Relaxed structures: Pr2O2S

In Pr2O2S, every Pr atom was replaced by La or Lu. Each began in the structure of Pr2O2S, and the atoms and the lattice relaxed within its symmetry.

Pr2O2S (P-3m1), spin-polarized, relaxed in r2SCAN+D4 (VASP):
{"group": "P-3m1", "cell": {"a": 3.952, "c": 6.802}, "sites": [["O", "2d", "1/3", "2/3", 0.6322], ["Pr", "2d", "1/3", "2/3", 0.2779], ["S", "1a", 0, 0, 0]]}

La2O2S (P-3m1), relaxed in r2SCAN+D4 (VASP):
{"group": "P-3m1", "cell": {"a": 4.043, "c": 6.938}, "sites": [["La", "2d", "1/3", "2/3", 0.2804], ["O", "2d", "1/3", "2/3", 0.6281], ["S", "1a", 0, 0, 0]]}

Lu2O2S (P-3m1), relaxed in PBEsol (VASP):
{"group": "P-3m1", "cell": {"a": 3.684, "c": 6.436}, "sites": [["Lu", "2d", "1/3", "2/3", 0.2817], ["O", "2d", "1/3", "2/3", 0.63], ["S", "1a", 0, 0, 0]]}

Lu2O2S (P-3m1), relaxed in r2SCAN+D4 (VASP):
{"group": "P-3m1", "cell": {"a": 3.702, "c": 6.478}, "sites": [["Lu", "2d", "1/3", "2/3", 0.2818], ["O", "2d", "1/3", "2/3", 0.6295], ["S", "1a", 0, 0, 0]]}

La2O2S (P-3m1), held on the lattice of Pr2O2S, relaxed in PBEsol (VASP):
{"group": "P-3m1", "cell": {"a": 3.884, "c": 6.68}, "sites": [["La", "2d", "1/3", "2/3", 0.2757], ["O", "2d", "1/3", "2/3", 0.6304], ["S", "1a", 0, 0, 0]]}

La2O2S (P-3m1), held on the lattice of Pr2O2S, relaxed in r2SCAN+D4 (VASP):
{"group": "P-3m1", "cell": {"a": 3.951, "c": 6.804}, "sites": [["La", "2d", "1/3", "2/3", 0.2776], ["O", "2d", "1/3", "2/3", 0.6298], ["S", "1a", 0, 0, 0]]}
